Relaxed structures from a DFT study of Zn on Pb's site in PbTiO3 (P4mm)

They can include metastable forms and reference structures, such as a clean host or a free molecule. Learned potentials proposed many of the starting structures, and made any amorphous part.

A periodic cell (O36Pb11Ti12Zn), relaxed in r2SCAN:
60
Lattice="7.6846 -3.8423 4.4826 3.8423 7.6846 -4.4826 -3.8423 7.6846 4.4826" pbc="T T T"
Zn 3.84 7.685 -3.463
O 3.843 5.782 -2.825
Ti 5.809 5.729 -2.366
O 1.947 1.939 -0.574
O 1.897 5.745 -0.608
O 5.792 5.747 -0.611
O 1.902 9.632 -0.607
Pb 3.867 3.853 0.045
Pb -0.018 3.795 0.063
Pb 7.753 3.837 0.057
Pb -0.02 7.689 0.08
Pb 3.854 7.7 0.119
Pb 7.683 7.707 0.068
Pb 3.857 11.523 0.073
Pb -0.016 11.579 0.068
O 3.843 1.914 1.648
O 5.761 3.84 1.648
O 3.838 5.764 1.634
O 1.924 7.687 1.648
O 1.903 -0.001 1.654
O 5.763 -0.004 1.666
O -0.002 1.902 1.655
O 7.687 1.922 1.663
O 1.914 3.844 1.653
O 9.622 3.845 1.656
O -0.008 5.762 1.668
O 7.685 5.756 1.665
O 5.76 7.69 1.653
O -0.005 9.604 1.672
O 3.844 9.604 1.656
O 1.912 11.528 1.671
Ti 5.763 1.919 2.101
Ti 9.57 1.88 2.122
Ti 1.96 1.963 2.097
Ti 1.905 5.766 2.099
Ti 5.756 5.756 2.099
Ti 9.566 5.808 2.121
Ti 1.911 9.601 2.116
Ti 5.78 9.621 2.152
O 5.751 -1.893 3.904
O 1.955 1.95 3.854
O 5.758 1.927 3.859
O -1.891 5.746 3.906
O 1.932 5.764 3.856
O 5.753 5.757 3.855
O 1.925 9.597 3.871
O 5.747 9.584 3.898
Pb -0.041 7.672 4.544
Pb 3.825 7.66 4.547
Pb 3.845 3.844 4.58
O 5.762 0.009 6.158
O 3.845 1.913 6.159
O 1.912 3.847 6.16
O 5.768 3.844 6.162
O 0.008 5.763 6.154
O 3.847 5.77 6.161
O 5.766 7.68 6.163
Ti 5.759 1.94 6.64
Ti 5.763 5.749 6.643
Ti 1.945 5.762 6.639

A periodic cell (O36Pb11Ti12Zn, charge +2), relaxed in r2SCAN:
60
Lattice="7.6846 -3.8423 4.4826 3.8423 7.6846 -4.4826 -3.8423 7.6846 4.4826" pbc="T T T"
O 3.816 5.882 -2.871
Ti 5.715 5.72 -2.362
O 2.092 2.023 -0.609
O 1.914 5.71 -0.554
O 5.684 5.769 -0.599
O 1.916 9.676 -0.566
Pb 3.873 3.849 0.017
Pb 7.558 3.813 0.079
Pb -0.015 7.735 0.09
Pb 3.833 7.741 0.09
Pb 7.605 7.738 0.08
Pb -0.036 11.61 0.071
Pb 3.811 11.598 0.063
Zn 10.853 3.738 0.231
O 0.648 0.875 1.423
O 0.002 5.787 1.616
O 0.007 9.632 1.634
O 1.885 0.074 1.653
O 3.908 1.926 1.749
O 7.707 1.948 1.677
O 1.771 3.807 1.744
O 5.773 3.863 1.724
O 3.784 5.733 1.696
O 7.592 5.85 1.748
O 1.914 7.714 1.686
O 5.704 7.73 1.714
O 3.846 9.675 1.719
O 1.867 11.562 1.687
O 5.804 -0.013 1.771
O 9.548 3.913 1.779
Ti 1.888 5.802 2.116
Ti 1.923 9.617 2.116
Ti 5.787 9.69 2.091
Ti 5.82 1.918 2.18
Ti 9.616 1.926 2.17
Ti 2.107 2.03 2.163
Ti 5.652 5.79 2.168
Ti 9.363 5.786 2.17
O 1.948 1.878 3.922
O 5.842 1.897 3.939
O -1.854 5.724 3.857
O 1.873 5.848 3.877
O 5.684 5.783 3.922
O 1.896 9.644 3.888
O 5.958 9.94 3.854
O 6.038 -2.227 3.957
Pb 7.695 0.082 4.462
Pb 0.042 7.652 4.508
Pb 3.906 3.899 4.585
Pb 3.826 7.658 4.609
O 5.942 -0.111 6.137
O 3.87 1.853 6.111
O 1.931 3.889 6.069
O 3.849 5.788 6.147
O 5.764 3.846 6.182
O -0.042 5.853 6.245
O 5.772 7.736 6.158
Ti 5.788 1.93 6.59
Ti 5.808 5.781 6.63
Ti 1.985 5.725 6.68

A periodic cell (O36Pb11Ti12Zn, charge -2), relaxed in r2SCAN:
60
Lattice="7.6846 -3.8423 4.4826 3.8423 7.6846 -4.4826 -3.8423 7.6846 4.4826" pbc="T T T"
O 3.847 5.679 -2.674
Ti 5.744 5.791 -2.33
O 2.051 2.055 -0.608
O 1.907 5.723 -0.579
O 5.814 5.758 -0.569
O 1.909 9.643 -0.569
Pb -0.003 3.777 0.099
Pb 3.835 3.825 0.058
Pb 7.755 3.849 0.113
Pb -0.013 7.687 0.066
Pb 3.844 7.685 0.098
Pb 7.692 7.68 0.064
Pb 3.833 11.536 0.061
Pb 0.004 11.594 0.103
O 5.728 -0.003 1.644
O 3.852 1.949 1.648
O 1.941 3.845 1.649
O -0.005 5.746 1.632
O 1.905 7.682 1.636
O 5.748 7.688 1.646
O -0.005 9.618 1.642
O 7.677 1.882 1.655
O 5.793 3.845 1.67
O 3.845 5.774 1.654
O 7.685 5.796 1.667
O 3.839 9.578 1.655
O 1.945 11.522 1.674
O 2.007 0.002 1.8
O 0.001 2 1.8
O 9.516 3.843 1.814
Ti 1.899 1.896 2.139
Ti 5.763 1.92 2.1
Ti 9.635 1.943 2.142
Ti 1.916 5.746 2.087
Ti 5.777 5.762 2.097
Ti 1.917 9.618 2.095
Ti 5.76 9.602 2.139
Ti 9.637 5.743 2.151
O 1.903 5.736 3.845
O 5.645 -1.806 3.881
O 5.763 1.919 3.86
O 1.957 1.957 3.898
O -1.792 5.637 3.878
O 5.772 5.77 3.857
O 5.654 9.485 3.884
O 1.919 9.61 3.855
Pb 3.83 3.839 4.623
Pb -0.066 7.684 4.587
Pb 3.848 7.696 4.553
O 5.745 0.008 6.131
O 5.795 3.844 6.137
O 0.002 5.741 6.127
O 3.833 5.781 6.149
O 5.741 7.676 6.124
O 3.84 1.9 6.166
O 1.894 3.838 6.172
Ti 5.768 1.905 6.616
Ti 1.898 5.77 6.617
Ti 5.763 5.778 6.612
Zn 3.859 3.844 8.789

A periodic cell (O36Pb11Ti12Zn, charge +1, atomic moments summing to 0.9 μB), relaxed in r2SCAN:
60
Lattice="7.6846 -3.8423 4.4826 3.8423 7.6846 -4.4826 -3.8423 7.6846 4.4826" pbc="T T T"
Zn 3.838 7.682 -3.368
O 3.844 5.774 -2.835
Ti 5.822 5.716 -2.368
O 1.966 1.972 -0.573
O 1.893 5.718 -0.61
O 5.807 5.732 -0.612
O 1.9 9.662 -0.611
Pb 3.871 3.848 0.042
Pb -0.016 3.805 0.065
Pb 7.751 3.839 0.054
Pb -0.027 7.687 0.071
Pb 3.845 7.702 0.125
Pb 7.675 7.709 0.072
Pb 3.872 11.524 0.076
Pb -0.017 11.569 0.07
O 5.756 -0.002 1.645
O -0.001 1.906 1.643
O 3.845 1.911 1.642
O 5.763 3.839 1.649
O 3.838 5.764 1.625
O 5.753 7.689 1.634
O 3.846 9.604 1.646
O 1.9 0 1.662
O 7.682 1.921 1.663
O 1.914 3.846 1.657
O 9.622 3.844 1.658
O -0.007 5.755 1.652
O 7.682 5.758 1.667
O 1.917 7.686 1.654
O -0.005 9.611 1.654
O 1.915 11.527 1.674
Ti 5.762 1.917 2.101
Ti 9.556 1.865 2.118
Ti 1.973 1.978 2.096
Ti 1.911 5.764 2.095
Ti 5.753 5.756 2.097
Ti 9.555 5.821 2.117
Ti 1.915 9.603 2.109
Ti 5.779 9.617 2.15
O 5.732 -1.855 3.906
O 5.756 1.902 3.859
O 1.965 1.968 3.855
O -1.875 5.71 3.91
O 1.934 5.754 3.854
O 5.749 5.78 3.854
O 5.73 9.549 3.897
O 1.929 9.607 3.866
Pb -0.046 7.674 4.537
Pb 3.824 7.655 4.548
Pb 3.846 3.846 4.591
O 0.012 5.767 6.145
O 5.761 0.011 6.15
O 3.846 1.911 6.167
O 1.916 3.849 6.169
O 5.779 3.844 6.179
O 3.847 5.774 6.17
O 5.766 7.678 6.156
Ti 5.757 1.937 6.644
Ti 1.946 5.768 6.64
Ti 5.759 5.753 6.644

A periodic cell (O36Pb11Ti12Zn, charge -2), relaxed in r2SCAN:
60
Lattice="7.6846 -3.8423 4.4826 3.8423 7.6846 -4.4826 -3.8423 7.6846 4.4826" pbc="T T T"
O 3.861 5.725 -2.692
Ti 5.76 5.804 -2.321
O 2.046 2.049 -0.581
O 1.922 5.751 -0.566
O 5.812 5.782 -0.556
O 1.929 9.648 -0.555
Zn 0.019 0.026 0.039
Pb -0.002 3.784 0.114
Pb 3.849 3.846 0.078
Pb 7.779 3.861 0.122
Pb 0 7.702 0.092
Pb 3.855 7.705 0.107
Pb 7.702 7.696 0.086
Pb 0.01 11.623 0.119
Pb 3.849 11.552 0.085
O 5.745 0.012 1.672
O 7.689 1.905 1.678
O 3.861 1.959 1.667
O 1.943 3.86 1.666
O 5.798 3.859 1.687
O 0.003 5.764 1.657
O 3.853 5.783 1.672
O 7.694 5.804 1.687
O 1.917 7.698 1.659
O 5.758 7.706 1.669
O 0.009 9.633 1.663
O 3.853 9.599 1.675
O 1.95 11.539 1.694
O 1.995 0.016 1.778
O 0.009 1.98 1.772
O 9.552 3.86 1.795
Ti 1.912 1.918 2.142
Ti 5.774 1.933 2.124
Ti 1.924 5.768 2.107
Ti 5.783 5.78 2.121
Ti 1.931 9.632 2.119
Ti 9.641 1.959 2.154
Ti 9.642 5.768 2.162
Ti 5.774 9.622 2.17
O 5.664 -1.803 3.913
O 5.774 1.935 3.882
O 1.954 1.96 3.904
O -1.794 5.667 3.912
O 1.919 5.753 3.865
O 5.777 5.786 3.88
O 5.677 9.516 3.912
O 1.929 9.623 3.879
Pb 3.848 3.855 4.646
Pb -0.06 7.686 4.602
Pb 3.855 7.704 4.578
O 5.76 7.696 6.148
O 5.76 0.028 6.162
O 3.849 1.914 6.181
O 1.91 3.853 6.182
O 5.807 3.864 6.157
O 0.023 5.757 6.152
O 3.849 5.798 6.165
Ti 5.772 5.788 6.641
Ti 5.77 1.936 6.653
Ti 1.922 5.777 6.652

A periodic cell (O69Pb22Ti23Zn), relaxed in r2SCAN:
115
Lattice="-11.5269 3.8423 0 0 -11.5269 4.4826 -3.8423 7.6846 8.9651" pbc="T T T"
Zn -11.53 3.846 1.029
O -3.841 -1.914 1.683
O -9.609 0.003 1.686
O -5.762 0.007 1.681
O -1.905 0.003 1.676
O -11.528 1.942 1.675
O -7.683 1.93 1.685
O -3.837 1.921 1.686
O -9.624 3.844 1.674
Ti -1.953 -1.953 2.127
Ti -9.611 -1.924 2.137
Ti -5.768 -1.907 2.129
Ti -9.571 1.892 2.128
Ti -5.759 1.925 2.135
Ti -1.949 1.96 2.131
O -5.758 -5.762 3.896
O -1.913 -5.767 3.894
O -9.587 -5.747 3.931
O -9.606 -1.92 3.895
O -5.763 -1.914 3.889
O -1.939 -1.937 3.88
O -9.588 1.907 3.881
O -5.76 1.922 3.893
O -1.933 1.94 3.885
O -9.584 5.78 3.883
Pb -7.733 -7.681 4.569
Pb -3.851 -7.676 4.571
Pb -11.527 -3.89 4.567
Pb -7.676 -3.833 4.573
Pb -3.842 -3.84 4.585
Pb -11.522 -0.009 4.582
Pb -7.679 0.004 4.59
Pb -3.845 0.009 4.588
Pb -11.52 3.85 4.621
Pb -7.666 3.854 4.594
Pb -3.838 3.86 4.601
O -5.758 -7.686 6.16
O -1.909 -7.683 6.167
O -11.524 -5.779 6.159
O -7.68 -5.766 6.167
O -3.834 -5.762 6.161
O -9.606 -3.84 6.166
O -5.76 -3.845 6.162
O -1.915 -3.841 6.16
O -11.522 -1.917 6.163
O -7.684 -1.919 6.167
O -3.841 -1.918 6.162
O -9.606 0.001 6.166
O -5.759 -0.001 6.168
O -11.524 1.928 6.155
O -7.682 1.925 6.171
O -3.84 1.922 6.173
O -13.441 3.844 6.158
O -9.606 3.843 6.16
O -5.76 3.845 6.18
O -11.524 5.762 6.162
O -7.679 5.764 6.182
O -13.444 7.689 6.184
Ti -5.752 -5.77 6.615
Ti -1.911 -5.757 6.616
Ti -9.568 -5.727 6.614
Ti -9.607 -1.917 6.623
Ti -5.762 -1.925 6.621
Ti -1.921 -1.923 6.615
Ti -9.601 1.919 6.62
Ti -5.761 1.923 6.629
Ti -13.449 5.77 6.625
Ti -9.597 5.768 6.624
Ti -5.748 5.776 6.662
O -5.757 -5.766 8.373
O -13.441 -1.915 8.372
O -9.608 -1.921 8.381
O -5.758 -1.926 8.377
O -13.447 1.918 8.37
O -9.604 1.924 8.377
O -5.763 1.922 8.385
O -5.777 5.748 8.412
O -13.442 5.762 8.38
O -9.602 5.765 8.38
O -13.427 9.594 8.411
Pb -11.529 -3.823 9.083
Pb -7.671 -3.838 9.084
Pb -3.839 -3.839 9.097
Pb -11.532 0.004 9.086
Pb -7.676 -0.011 9.086
Pb -3.84 -0.006 9.082
Pb -11.538 3.831 9.084
Pb -7.69 3.834 9.06
Pb -3.839 3.89 9.054
Pb -11.514 7.68 9.058
Pb -7.628 7.689 9.052
O -3.839 1.922 10.649
O -9.604 3.849 10.649
O -11.529 5.767 10.648
O -3.84 -5.77 10.667
O -9.606 -3.84 10.66
O -5.769 -3.844 10.665
O -11.527 -1.918 10.664
O -7.68 -1.921 10.666
O -3.841 -1.914 10.664
O -13.438 0.002 10.665
O -9.602 0.004 10.657
O -5.758 -0.005 10.664
O -11.529 1.923 10.668
O -7.679 1.923 10.651
O -13.448 3.84 10.664
O -5.754 3.844 10.65
Ti -13.455 -1.905 11.145
Ti -9.602 -1.916 11.112
Ti -5.747 -1.932 11.143
Ti -13.459 1.91 11.146
Ti -9.602 1.928 11.103
Ti -5.754 1.914 11.102
O -9.605 -1.917 12.868
O -5.774 -1.905 12.893

A periodic cell (O69Pb22Ti23Zn, charge -2), relaxed in r2SCAN:
115
Lattice="-11.5269 3.8423 0 0 -11.5269 4.4826 -3.8423 7.6846 8.9651" pbc="T T T"
O -3.836 -1.952 1.705
O -9.582 -0.008 1.711
O -5.732 -0.005 1.711
O -7.673 1.894 1.708
O -3.846 1.945 1.706
O -1.997 -0.002 1.838
O -11.521 1.843 1.838
O -9.524 3.84 1.833
Ti -9.599 -1.913 2.151
Ti -5.743 -1.919 2.156
Ti -1.888 -1.897 2.19
Ti -9.624 1.945 2.191
Ti -5.759 1.92 2.157
Ti -1.893 1.894 2.189
O -5.79 -5.753 3.909
O -1.916 -5.771 3.913
O -9.488 -5.648 3.913
O -9.604 -1.928 3.91
O -5.738 -1.907 3.915
O -5.76 1.915 3.919
O -9.596 5.769 3.949
O -1.93 -1.933 3.954
O -9.586 1.907 3.956
O -1.924 1.929 3.954
Pb -7.763 -7.684 4.638
Pb -3.847 -7.699 4.61
Pb -11.53 -3.93 4.629
Pb -7.699 -3.854 4.6
Pb -3.841 -3.842 4.6
Pb -11.526 -0.013 4.592
Pb -7.678 0.001 4.602
Pb -3.832 0.007 4.593
Pb -11.522 3.846 4.605
Pb -7.681 3.845 4.59
Pb -3.836 3.853 4.596
O -5.787 -7.681 6.198
O -1.94 -7.683 6.186
O -3.849 -5.751 6.181
O -7.682 -5.735 6.19
O -9.587 -3.838 6.185
O -5.749 -3.834 6.186
O -1.919 -3.849 6.172
O -11.527 -1.93 6.183
O -7.678 -1.901 6.188
O -3.84 -1.918 6.176
O -9.608 -0.008 6.171
O -5.752 0.006 6.184
O -11.525 1.92 6.174
O -7.677 1.916 6.182
O -3.838 1.929 6.183
O -13.442 3.846 6.183
O -9.602 3.84 6.178
O -5.763 3.844 6.168
O -11.518 5.766 6.186
O -7.676 5.758 6.165
O -13.438 7.69 6.17
O -11.526 -5.688 6.315
Ti -5.774 -5.761 6.632
Ti -1.924 -5.779 6.624
Ti -9.606 -1.935 6.629
Ti -5.761 -1.919 6.631
Ti -1.92 -1.926 6.614
Ti -9.602 1.914 6.617
Ti -5.756 1.93 6.634
Ti -13.444 5.774 6.628
Ti -9.589 5.766 6.627
Ti -9.632 -5.791 6.667
Ti -5.759 5.764 6.663
O -5.765 -5.76 8.392
O -13.448 -1.926 8.383
O -9.607 -1.928 8.389
O -5.759 -1.92 8.388
O -13.447 1.913 8.372
O -9.614 1.906 8.374
O -5.762 1.932 8.39
O -5.871 5.647 8.404
O -9.575 5.748 8.383
O -13.441 5.776 8.385
O -13.328 9.488 8.405
Pb -11.523 -3.846 9.077
Pb -7.677 -3.842 9.078
Pb -3.839 -3.84 9.132
Pb -11.537 -0.005 9.083
Pb -7.684 0.003 9.09
Pb -3.839 0.008 9.09
Pb -11.521 3.844 9.095
Pb -7.666 3.851 9.093
Pb -3.835 3.925 9.121
Pb -11.518 7.696 9.098
Pb -7.595 7.687 9.123
O -7.686 -1.909 10.649
O -5.761 0.003 10.642
O -11.528 1.924 10.638
O -13.441 3.845 10.64
O -3.839 -5.794 10.66
O -9.595 -3.839 10.666
O -5.794 -3.84 10.662
O -11.523 -1.928 10.652
O -3.841 -1.89 10.657
O -13.414 0.001 10.655
O -9.614 -0.002 10.658
O -7.689 1.9 10.679
O -3.837 1.923 10.666
O -9.613 3.836 10.67
O -5.776 3.832 10.676
O -11.514 5.75 10.673
Ti -13.441 -1.922 11.146
Ti -9.606 -1.919 11.119
Ti -5.766 -1.913 11.139
Ti -13.445 1.927 11.134
Ti -9.611 1.922 11.118
Ti -5.759 1.926 11.12
O -9.605 -1.923 12.874
O -5.877 -1.809 12.881
Zn -3.835 -3.842 13.325

A periodic cell (O36Pb11Ti12Zn), relaxed in r2SCAN:
60
Lattice="7.6846 -3.8423 4.4826 3.8423 7.6846 -4.4826 -3.8423 7.6846 4.4826" pbc="T T T"
O 3.772 5.95 -2.86
Ti 5.713 5.808 -2.348
O 1.931 1.942 -0.609
O 5.687 5.817 -0.584
O 1.899 9.683 -0.555
O 1.879 5.696 -0.541
Pb -0.019 3.736 0.086
Pb 3.8 3.805 0.105
Pb 7.595 3.84 0.117
Pb -0.019 7.692 0.087
Pb 3.835 7.722 0.137
Pb 7.602 7.715 0.096
Pb -0.026 11.626 0.104
Pb 3.777 11.557 0.088
Zn 10.939 3.823 0.499
O -0.069 1.698 1.593
O -0.031 5.773 1.648
O 5.721 -0.051 1.741
O 2.012 -0.024 1.702
O 3.816 1.933 1.681
O 7.639 1.866 1.67
O 1.818 3.798 1.682
O 5.747 3.847 1.715
O 3.802 5.744 1.693
O 7.638 5.821 1.681
O 1.896 7.702 1.686
O 5.706 7.735 1.743
O -0.034 9.599 1.659
O 1.802 11.566 1.688
O 9.392 3.84 1.838
O 3.825 9.681 1.757
Ti 1.864 1.849 2.09
Ti 5.721 1.895 2.144
Ti 1.878 5.755 2.101
Ti 5.722 5.779 2.146
Ti 1.883 9.623 2.137
Ti 5.788 9.7 2.149
Ti 9.537 1.898 2.188
Ti 9.538 5.786 2.173
O 5.934 -2.278 3.896
O 1.867 1.836 3.853
O 5.73 1.923 3.897
O -1.902 5.725 3.862
O 1.89 5.789 3.861
O 5.725 5.754 3.9
O 1.86 9.606 3.898
O 5.965 9.988 3.895
Pb 3.865 3.843 4.499
Pb -0.056 7.645 4.581
Pb 3.763 7.64 4.597
O 1.95 3.836 6.014
O 5.787 -0.031 6.148
O 3.829 1.883 6.101
O 5.726 3.838 6.139
O 3.829 5.781 6.101
O -0.003 5.68 6.223
O 5.766 7.71 6.157
Ti 5.753 1.926 6.593
Ti 1.933 5.679 6.632
Ti 5.752 5.748 6.605

A periodic cell (O36Pb11Ti12Zn), relaxed in HSE06:
60
Lattice="7.6846 -3.8423 4.4826 3.8423 7.6846 -4.4826 -3.8423 7.6846 4.4826" pbc="T T T"
Zn 3.839 7.683 -3.423
O 3.84 5.774 -2.821
Ti 5.807 5.728 -2.366
O 1.943 1.932 -0.615
O 1.898 5.744 -0.644
O 5.791 5.746 -0.647
O 1.902 9.633 -0.646
Pb -0.014 3.797 0.1
Pb 7.756 3.839 0.099
Pb 3.863 3.851 0.087
Pb -0.018 7.692 0.119
Pb 7.683 7.71 0.113
Pb 3.858 11.522 0.119
Pb -0.011 11.573 0.113
Pb 3.849 7.708 0.155
O 3.844 1.915 1.645
O 5.757 3.84 1.641
O 3.84 5.766 1.633
O 1.924 7.687 1.65
O 1.908 -0.002 1.658
O 5.763 -0.001 1.661
O -0.002 1.908 1.657
O 7.685 1.924 1.655
O 1.916 3.845 1.65
O 9.615 3.842 1.657
O -0.005 5.766 1.665
O 7.685 5.757 1.66
O 5.76 7.686 1.652
O -0.004 9.6 1.672
O 3.842 9.606 1.658
O 1.913 11.529 1.67
Ti 5.765 1.921 2.107
Ti 9.565 1.88 2.123
Ti 1.961 1.964 2.095
Ti 1.907 5.765 2.101
Ti 5.759 5.751 2.107
Ti 9.565 5.804 2.121
Ti 1.91 9.603 2.117
Ti 5.78 9.621 2.145
O 5.757 1.927 3.824
O 1.958 1.952 3.815
O 1.932 5.764 3.819
O 5.752 5.757 3.823
O 1.924 9.597 3.835
O 5.755 -1.895 3.862
O -1.896 5.748 3.866
O 5.754 9.585 3.855
Pb 3.845 3.846 4.622
Pb -0.046 7.673 4.584
Pb 3.823 7.659 4.594
O 5.766 0.004 6.153
O 3.846 1.913 6.158
O 1.915 3.847 6.157
O 5.769 3.842 6.159
O 0.005 5.766 6.152
O 3.847 5.771 6.158
O 5.767 7.681 6.157
Ti 5.762 1.938 6.638
Ti 5.763 5.749 6.642
Ti 1.945 5.764 6.633

A periodic cell (O36Pb11Ti12Zn, charge -2), relaxed in HSE06:
60
Lattice="7.6846 -3.8423 4.4826 3.8423 7.6846 -4.4826 -3.8423 7.6846 4.4826" pbc="T T T"
O 3.846 5.678 -2.671
Ti 5.74 5.795 -2.323
O 2.047 2.053 -0.644
O 1.904 5.719 -0.608
O 5.813 5.752 -0.601
O 1.905 9.644 -0.601
Pb -0.007 3.762 0.134
Pb 3.834 3.824 0.092
Pb -0.008 7.688 0.099
Pb 3.844 7.688 0.126
Pb 7.693 7.678 0.097
Pb 3.834 11.535 0.094
Pb 0.002 11.607 0.139
Pb 7.769 3.846 0.151
O 5.726 -0.002 1.642
O 3.852 1.951 1.645
O 1.941 3.847 1.644
O -0.003 5.743 1.627
O 1.906 7.682 1.635
O 5.747 7.688 1.64
O -0.002 9.621 1.635
O 7.676 1.881 1.652
O 5.796 3.846 1.669
O 3.846 5.776 1.653
O 7.685 5.793 1.661
O 3.838 9.576 1.651
O 1.944 11.523 1.668
O 2.008 0.003 1.802
O 0 2.001 1.802
O 9.516 3.842 1.816
Ti 1.895 1.894 2.148
Ti 5.763 1.921 2.108
Ti 1.916 5.746 2.095
Ti 5.78 5.764 2.105
Ti 1.918 9.62 2.103
Ti 5.761 9.604 2.143
Ti 9.638 1.948 2.152
Ti 9.64 5.739 2.158
O 5.644 -1.811 3.844
O 5.765 1.917 3.827
O -1.794 5.638 3.84
O 1.901 5.739 3.811
O 5.774 5.773 3.824
O 5.654 9.487 3.847
O 1.917 9.609 3.822
O 1.956 1.955 3.867
Pb -0.079 7.683 4.627
Pb 3.847 7.697 4.59
Pb 3.829 3.84 4.661
O 5.746 0.006 6.126
O 5.801 3.845 6.129
O 0.001 5.741 6.121
O 3.833 5.783 6.142
O 5.741 7.679 6.116
O 3.841 1.901 6.156
O 1.894 3.838 6.16
Ti 5.768 1.903 6.62
Ti 1.899 5.77 6.622
Ti 5.764 5.781 6.618
Zn 3.857 3.845 8.812

A periodic cell (O36Pb11Ti12Zn, charge +1, net moment 1 μB), relaxed in HSE06:
60
Lattice="7.6846 -3.8423 4.4826 3.8423 7.6846 -4.4826 -3.8423 7.6846 4.4826" pbc="T T T"
Zn 3.84 7.683 -3.191
O 3.842 5.809 -2.839
Ti 5.849 5.694 -2.38
O 1.882 5.716 -0.653
O 5.813 5.727 -0.662
O 1.89 9.657 -0.653
O 1.98 1.964 -0.608
Pb 3.869 3.861 0.048
Pb -0.025 3.826 0.057
Pb 7.731 3.84 0.054
Pb -0.026 7.69 0.106
Pb 7.663 7.731 0.085
Pb -0.018 11.547 0.062
Pb 3.887 11.506 0.085
Pb 3.854 7.707 0.175
O 1.871 -0.002 1.641
O 5.777 0.007 1.643
O -0.003 1.872 1.64
O 3.84 1.893 1.646
O 5.745 3.833 1.627
O 9.653 3.842 1.644
O 3.833 5.761 1.631
O 1.927 7.686 1.646
O 5.754 7.676 1.646
O 7.69 1.945 1.658
O 1.896 3.841 1.654
O 7.685 5.731 1.663
O -0.005 5.766 1.65
O 0 9.6 1.652
O 3.841 9.605 1.65
O 1.902 11.533 1.665
Ti 9.532 1.842 2.115
Ti 5.763 1.919 2.102
Ti 1.997 1.997 2.089
Ti 5.746 5.741 2.105
Ti 1.9 5.769 2.099
Ti 9.529 5.841 2.115
Ti 1.906 9.598 2.109
Ti 5.781 9.621 2.162
O 5.763 1.912 3.82
O 1.964 1.956 3.808
O 1.918 5.778 3.819
O 5.751 5.759 3.821
O 1.918 9.597 3.828
O 5.729 -1.867 3.869
O -1.862 5.722 3.875
O 5.728 9.564 3.864
Pb -0.002 7.668 4.534
Pb 3.854 3.845 4.638
Pb 3.819 7.639 4.564
O 5.779 0 6.15
O 0.008 5.789 6.146
O 3.847 1.904 6.172
O 5.773 3.842 6.177
O 1.912 3.853 6.171
O 3.855 5.78 6.174
O 5.79 7.686 6.15
Ti 1.956 5.771 6.646
Ti 5.765 1.941 6.652
Ti 5.771 5.746 6.653

A periodic cell (O36Pb11Ti12Zn, charge +2), relaxed in HSE06:
60
Lattice="7.6846 -3.8423 4.4826 3.8423 7.6846 -4.4826 -3.8423 7.6846 4.4826" pbc="T T T"
O 3.812 5.872 -2.872
Ti 5.712 5.71 -2.365
O 2.082 2.011 -0.651
O 1.919 5.722 -0.594
O 5.672 5.755 -0.64
O 1.893 9.659 -0.586
Pb 0.007 3.928 0.013
Pb 7.558 3.817 0.108
Pb 3.875 3.859 0.052
Pb -0.015 7.733 0.131
Pb 3.835 7.75 0.123
Pb 7.594 7.747 0.12
Pb -0.037 11.61 0.107
Pb 3.815 11.584 0.1
Zn 10.871 3.737 0.262
O 0.69 0.886 1.434
O 0.001 5.78 1.618
O 0.008 9.63 1.642
O 1.887 0.09 1.658
O 3.918 1.925 1.741
O 7.703 1.955 1.671
O 1.791 3.795 1.73
O 5.765 3.861 1.711
O 3.781 5.739 1.687
O 1.916 7.714 1.691
O 5.702 7.735 1.718
O 3.849 9.681 1.726
O 1.866 11.562 1.687
O 5.809 -0.018 1.763
O 9.538 3.928 1.763
O 7.572 5.845 1.753
Ti 1.889 5.8 2.122
Ti 1.922 9.617 2.126
Ti 5.79 9.695 2.106
Ti 5.822 1.911 2.184
Ti 9.612 1.93 2.168
Ti 2.133 2.027 2.172
Ti 5.642 5.791 2.176
Ti 9.325 5.785 2.187
O -1.86 5.747 3.825
O 1.866 5.836 3.844
O 5.965 9.94 3.832
O 6.039 -2.219 3.91
O 1.967 1.903 3.899
O 5.845 1.887 3.907
O 5.676 5.788 3.893
O 1.899 9.65 3.86
Pb 0.065 7.645 4.537
Pb 3.906 3.897 4.607
Pb 3.827 7.659 4.645
O 5.923 -0.133 6.135
O 3.87 1.857 6.114
O 1.936 3.885 6.067
O 3.848 5.784 6.138
O 5.765 3.843 6.171
O -0.045 5.843 6.223
O 5.77 7.741 6.152
Ti 5.788 1.934 6.601
Ti 5.81 5.782 6.627
Ti 1.99 5.719 6.675

A periodic cell (O36Pb11Ti12Zn, charge +1, net moment 1 μB), relaxed in HSE06:
60
Lattice="7.6846 -3.8423 4.4826 3.8423 7.6846 -4.4826 -3.8423 7.6846 4.4826" pbc="T T T"
Zn 3.837 7.683 -3.387
O 3.841 5.762 -2.824
Ti 5.814 5.724 -2.364
O 1.96 1.974 -0.613
O 1.89 5.707 -0.638
O 5.806 5.731 -0.644
O 1.901 9.673 -0.64
Pb -0.015 3.799 0.122
Pb 7.766 3.842 0.102
Pb 3.881 3.853 0.09
Pb -0.023 7.689 0.117
Pb 7.666 7.707 0.114
Pb 3.877 11.523 0.125
Pb -0.015 11.575 0.129
Pb 3.837 7.701 0.16
O 5.756 -0.002 1.637
O 3.844 1.917 1.636
O 7.684 1.917 1.649
O 1.919 3.844 1.647
O -0.004 5.752 1.65
O 3.839 5.765 1.623
O 1.919 7.687 1.649
O 5.753 7.688 1.626
O 3.844 9.607 1.64
O 1.911 -0.001 1.664
O -0.001 1.92 1.653
O 5.764 3.84 1.656
O 9.611 3.843 1.674
O 7.684 5.763 1.654
O -0.003 9.615 1.655
O 1.917 11.529 1.663
Ti 5.764 1.915 2.106
Ti 9.559 1.87 2.127
Ti 1.967 1.969 2.099
Ti 1.909 5.764 2.1
Ti 5.757 5.757 2.105
Ti 9.56 5.816 2.124
Ti 1.911 9.604 2.117
Ti 5.779 9.613 2.148
O 5.756 1.895 3.826
O 1.965 1.969 3.823
O 1.934 5.748 3.821
O 5.752 5.783 3.824
O 1.927 9.61 3.836
O 5.74 -1.855 3.865
O -1.88 5.706 3.868
O 5.741 9.551 3.859
Pb 3.853 3.845 4.628
Pb -0.062 7.674 4.584
Pb 3.813 7.66 4.588
O 5.759 0.006 6.131
O 0.007 5.761 6.136
O 5.761 7.681 6.139
O 3.846 1.91 6.153
O 1.92 3.846 6.171
O 5.773 3.842 6.179
O 3.846 5.773 6.156
Ti 5.762 1.931 6.638
Ti 1.942 5.773 6.634
Ti 5.761 5.756 6.641
